La4CuInO8 (C2/m)

This crystal was derived from La4CuAlO8 (C2/m; itself made from La2NiO4 by substitution) by replacing Al by In.

PBEsol: plane-wave DFT (VASP), gave the structure
r2SCANh: hybrid DFT (VASP), at the PBEsol geometry
SevenNet-0: machine-learned potential, relaxed for itself
r2SCAN+rVV10: meta-GGA DFT (VASP), at the PBEsol geometry

Computing times, on virtual CPUs of a shared server
Method | k-points | One run
PBEsol (VASP) | 5×5×5 | 4.5 min on 6 CPUs
r2SCAN+rVV10 (VASP) | 5×5×5 | 10 min on 16 CPUs
r2SCANh (VASP) | 3×3×3 | 14 min on 16 CPUs
SevenNet-0 | n/a | under 1 s on 1 CPU
One run is the wall time to compute the 14-atom cell from scratch, at fixed geometry with those k-points, plus any analysis of its bands, orbitals and charges, which differs between methods.

A machine-learned potential finds that this structure, once disturbed, distorts and gains at least 90 meV per atom.

data_La4CuInO8
_symmetry_space_group_name_H-M 'C2/m'
_symmetry_Int_Tables_number 12
_cell_length_a 12.415
_cell_length_b 5.56
_cell_length_c 5.963
_cell_angle_alpha 90
_cell_angle_beta 91.35
_cell_angle_gamma 90
loop_
_atom_site_label
_atom_site_fract_x
_atom_site_fract_y
_atom_site_fract_z
O1 0.0278 0.2595 0.248
O2 0.8198 0 0.0893
O3 0.3044 0 0.3977
In1 0 0 0
Cu1 0 0.5 0.5
La1 0.3601 0 0.0305
La2 0.137 0 0.5112

La has 8 O at 2.20 to 2.92 Å; In has 6 O at 2.09 to 2.31 Å; Cu has 6 O at 2.05 to 2.49 Å.

At 0 K, SevenNet-0 finds it unstable, with imaginary vibration at the zone centre (down to 117i cm⁻¹).

Property | Method and value
Band gap (eV) | PBEsol gives 0.12, r2SCANh gives 1.23, r2SCAN+rVV10 gives 0.41
Formation energy (eV/atom) | PBEsol gives −2.685, SevenNet-0 gives −2.651
Volume per atom (Å³) | PBEsol gives 14.70, SevenNet-0 gives 15.29

The PBEsol gap is so narrow that the bands may be crossed or inverted.